Tetragonal Ta5Cr4Mo from first principles

This crystal was derived from Ta5W4Mo (P4/mmm) by replacing W by Cr.

Method
The geometry is from r2SCAN (500 eV cutoff) under symmetry constraints. Values from the hybrid HSE06 and PBEsol follow a separate relaxation.

Computing times, on virtual CPUs of a shared AMD EPYC server
Method | k-points | One run
r2SCAN | 10×10×2 | 56 s on 1 CPU
PBEsol | 10×10×2 | 35 s on 1 CPU
r2SCAN+rVV10 | 10×10×2 | 38 s on 1 CPU
HSE06 | 10×10×2 | 52 s on 6 CPUs
One run is the wall time to compute the 10-atom cell from scratch, at fixed geometry with those k-points, plus any analysis of its bands, orbitals and charges, which differs between methods.

The properties listed below are for a state with no moment on Cr. HSE06 tends to make a metal's bands too wide and its moments too large, so a GGA is often nearer to measurement. The density of states is a broadened average over interpolated bands, and can be 20% or more from the value at the Fermi level itself.

Structure
The crystal is tetragonal (P4/mmm). Its primitive cell in extended XYZ format, in Å:
10
Lattice="2.2001 0 2.2001 2.2001 0 -2.2001 0 15.5526 0" pbc="T T T"
Mo 2.2 7.776 0
Ta 0 0 0
Ta 0 3.061 0
Ta 0 12.492 0
Ta 0 6.123 0
Ta 0 9.43 0
Cr 2.2 1.531 0
Cr 2.2 14.022 0
Cr 2.2 4.602 0
Cr 2.2 10.951 0

Properties
Formation energy (eV/atom): r2SCAN gives 0.052, HSE06 gives 0.334, PBEsol gives −0.043
Volume per atom (Å³): r2SCAN gives 15.06, HSE06 gives 14.95, PBEsol gives 14.77
Bulk modulus (GPa): r2SCAN gives 231, PBEsol gives 238
Density of states at E_F (states/eV per atom): r2SCAN gives 0.95, HSE06 gives 0.77, PBEsol gives 0.91
Shear modulus (GPa): r2SCAN gives 58, PBEsol gives 70
Debye temperature from elasticity (K): r2SCAN gives 283, PBEsol gives 310

It has no band gap in r2SCAN, and the states at the Fermi level are mainly Cr d and Ta d. It has none in HSE06 either.

Stability
At 0 K, PBEsol finds no imaginary vibration at the zone centre, though HSE06 finds it unstable, with imaginary vibration at the zone centre (down to 35i cm⁻¹). In r2SCAN it is unstable against its elements.